Relaxed structures: Zr3Ag3Hg2

In Zr3Ag3Hg2, every Hg atom was replaced by Zn, Cd, In or Au. Each began in the structure of Zr3Ag3Hg2, and the atoms and the lattice relaxed within its symmetry.

Zr3Ag3Zn2 (Pmm2), held on the lattice of Zr3Ag3Hg2, relaxed in PBEsol:
{"group": "Pmm2", "cell": {"a": 4.956, "b": 5.871, "c": 5.351}, "sites": [["Ag", "1b", 0, 0.5, 0.3629], ["Ag", "2g", 0, 0.2565, 0.8396], ["Zn", "1a", 0, 0, 0.3307], ["Zn", "1d", 0.5, 0.5, 0.6634], ["Zr", "1c", 0.5, 0, 0.6447], ["Zr", "2h", 0.5, 0.2454, 0.1596]]}
